Monoclinic Zn2Sn2S3Se from first principles

Zn2Sn2S3Se was built from Pb2Sn2S3Se (Pm; itself made from PbS by substitution) by replacing Pb by Zn.

How was it computed?
Structure relaxed by PBEsol in the program GPAW.

Computing times, on virtual CPUs of a shared server
Method | k-points | One run
PBEsol (GPAW) | 5×9×5 | 2.8 min on 4 CPUs
One run is the wall time to compute the 8-atom cell from scratch, at fixed geometry with those k-points, plus any analysis of its bands, orbitals and charges, which differs between methods.

The density of states is a broadened average over interpolated bands, and can be 20% or more from the value at the Fermi level itself. The orbitals' densities at the program's own Fermi level add up to more than the PBEsol density of states. Two such values in three are over 10% too low, and some by half. The formation energy's elemental references include the S8 molecule.

What does the calculation predict?
Method | Formation energy (eV/atom) | Volume per atom (Å³) | Density of states at E_F (states/eV per atom)
PBEsol | −0.458 | 21.06 | 0.09

It has no band gap in PBEsol. The machine-learned potential MACE-MPA-0 has no result, as it relaxes the crystal to another structure.

Where are the atoms?
The crystal is monoclinic (Pm). Its primitive cell in fractional coordinates:
a, b, c = 7.07, 3.727, 6.961 Å; α, β, γ = 90°, 113.27°, 90°
S 0.2556 0 0.7966
S 0.2681 0.5 0.3008
S 0.6894 0 0.2189
Se 0.6982 0.5 0.7253
Sn 0.0128 0 0.0084
Sn 0.0204 0.5 0.5126
Zn 0.5361 0.5 0.9868
Zn 0.5193 0 0.4506